Computed properties of AgAsNF (R3m)

This crystal was modelled from NaAsNCl (R3m; itself made from NaBiS2 by substitution) by replacing Cl by F, then replacing Na by Ag.

VASP relaxed the cell in PBE+D3(BJ), with PBE PAW potentials (N, F, As, Ag), a 520 eV cutoff, Gaussian smearing of 0.02 eV. That geometry also served for G0W0@PBE (VASP). A copy was also relaxed with the machine-learned potential SevenNet-0+D3(BJ).

Computing times, on virtual CPUs of a shared server
Method | k-points | One run
PBE+D3(BJ) (VASP) | 10×10×10 | not given
r2SCAN (GPAW) | 10×10×10 | 15 min on 4 CPUs
HSE06@PBE (GPAW) | 6×6×6 | 23 min on 2 CPUs
G0W0@PBE (VASP) | 5×5×5 | not given
SevenNet-0+D3(BJ) | n/a | under 1 s on 1 CPU
One run is the wall time to compute the 4-atom cell from scratch, at fixed geometry with those k-points, plus any analysis of its bands, orbitals and charges, which differs between methods.

A machine-learned potential finds that this structure, once disturbed, distorts and gains at least 84 meV per atom. The G0W0@PBE k-mesh misses a band edge, which was reached by a step of 0.27 eV along the PBE+D3(BJ) bands.

Property | Method and value
Band gap (eV) | PBE+D3(BJ) gives 0.82, G0W0@PBE gives 1.32
Formation energy (eV/atom) | PBE+D3(BJ) gives −0.163, SevenNet-0+D3(BJ) gives −0.256
Volume per atom (Å³) | PBE+D3(BJ) gives 13.49, SevenNet-0+D3(BJ) gives 13.06
Harmonic-mean electron mass (m_e) | PBE+D3(BJ) gives 0.334

In PBE+D3(BJ) the gap is indirect. The hybrid HSE06@PBE in the program GPAW disagrees on the band gap, giving 1.75 eV.

At 0 K, PBE+D3(BJ) finds it unstable against strain, though PBE+D3(BJ) in the program Quantum ESPRESSO finds no imaginary vibration at the zone centre.

The crystal is trigonal (R3m). Its primitive cell in POSCAR format:
AgAsNF
1.0
-3.0536 0 0
1.5268 -2.6445 0
1.5268 0.8815 6.6832
N Ag F As
1 1 1 1
Direct
0.5338 0.2669 0.8007
0.9973 0.4987 0.496
0.5001 0.7501 0.2502
0.9688 0.9844 0.9532